Relaxed structures: Rh2PtSn

One point defect at a time was put into Rh2PtSn: Rh vacancy; Rh-on-Sn antisite; Pt vacancy. The perfect cell has 32 atoms. Its lattice was held, and the atoms relaxed.

A neutral Rh vacancy in Rh2PtSn (P4/mmm), 32-atom cell, relaxed in r2SCAN:
{"group": "Immm", "cell": {"a": 8.006, "b": 8.006, "c": 15.44}, "sites": [["Pt", "8m", 0.2498, 0.5, 0.3762], ["Pt", "8m", 0.2499, 0.5, 0.1259], ["Rh", "2b", 0, 0.5, 0.5], ["Rh", "2c", 0, 0, 0.5], ["Rh", "2d", 0, 0.5, 0], ["Rh", "4i", 0, 0, 0.2481], ["Rh", "4j", 0, 0.5, 0.2466], ["Rh", "8k", 0.25, 0.25, 0.25], ["Rh", "8n", 0.2442, 0.2487, 0.5], ["Sn", "8l", 0, 0.2427, 0.1203], ["Sn", "8l", 0, 0.2499, 0.3731]]}

A neutral Rh vacancy in Rh2PtSn (P4/mmm), 32-atom cell, relaxed in PBEsol:
{"group": "Immm", "cell": {"a": 7.973, "b": 7.973, "c": 15.338}, "sites": [["Pt", "8m", 0.2495, 0.5, 0.1259], ["Pt", "8m", 0.2495, 0.5, 0.3763], ["Rh", "2b", 0, 0.5, 0.5], ["Rh", "2c", 0, 0, 0.5], ["Rh", "2d", 0, 0.5, 0], ["Rh", "4i", 0, 0, 0.2484], ["Rh", "4j", 0, 0.5, 0.2468], ["Rh", "8k", 0.25, 0.25, 0.25], ["Rh", "8n", 0.2438, 0.2484, 0.5], ["Sn", "8l", 0, 0.2422, 0.12], ["Sn", "8l", 0, 0.2499, 0.3731]]}

A neutral Rh-on-Sn antisite in Rh2PtSn (P4/mmm), 32-atom cell, relaxed in r2SCAN:
{"group": "I4/mmm", "cell": {"a": 8.006, "c": 15.44}, "sites": [["Pt", "8f", 0.25, 0.25, 0.25], ["Pt", "8h", 0.2435, 0.2435, 0.5], ["Rh", "2b", 0, 0, 0.5], ["Rh", "16n", 0, 0.2469, 0.3757], ["Rh", "16n", 0, 0.251, 0.1238], ["Sn", "2a", 0, 0, 0], ["Sn", "4c", 0, 0.5, 0], ["Sn", "4d", 0, 0.5, 0.25], ["Sn", "4e", 0, 0, 0.2495]]}

A neutral Rh-on-Sn antisite in Rh2PtSn (P4/mmm), 32-atom cell, relaxed in PBEsol:
{"group": "I4/mmm", "cell": {"a": 7.973, "c": 15.338}, "sites": [["Pt", "8f", 0.25, 0.25, 0.25], ["Pt", "8h", 0.2431, 0.2431, 0.5], ["Rh", "2b", 0, 0, 0.5], ["Rh", "16n", 0, 0.2458, 0.3759], ["Rh", "16n", 0, 0.2513, 0.1237], ["Sn", "2a", 0, 0, 0], ["Sn", "4c", 0, 0.5, 0], ["Sn", "4d", 0, 0.5, 0.25], ["Sn", "4e", 0, 0, 0.2489]]}

A neutral Pt vacancy in Rh2PtSn (P4/mmm), 32-atom cell, relaxed in r2SCAN:
{"group": "I4/mmm", "cell": {"a": 8.006, "c": 15.44}, "sites": [["Pt", "2b", 0, 0, 0.5], ["Pt", "4c", 0, 0.5, 0], ["Pt", "4d", 0, 0.5, 0.25], ["Pt", "4e", 0, 0, 0.2485], ["Rh", "16n", 0, 0.2492, 0.1245], ["Rh", "16n", 0, 0.2496, 0.3746], ["Sn", "8f", 0.25, 0.25, 0.25], ["Sn", "8h", 0.2448, 0.2448, 0]]}

A neutral Pt vacancy in Rh2PtSn (P4/mmm), 32-atom cell, relaxed in PBEsol:
{"group": "I4/mmm", "cell": {"a": 7.973, "c": 15.338}, "sites": [["Pt", "2b", 0, 0, 0.5], ["Pt", "4c", 0, 0.5, 0], ["Pt", "4d", 0, 0.5, 0.25], ["Pt", "4e", 0, 0, 0.2488], ["Rh", "16n", 0, 0.2493, 0.1249], ["Rh", "16n", 0, 0.2495, 0.3749], ["Sn", "8f", 0.25, 0.25, 0.25], ["Sn", "8h", 0.244, 0.244, 0]]}
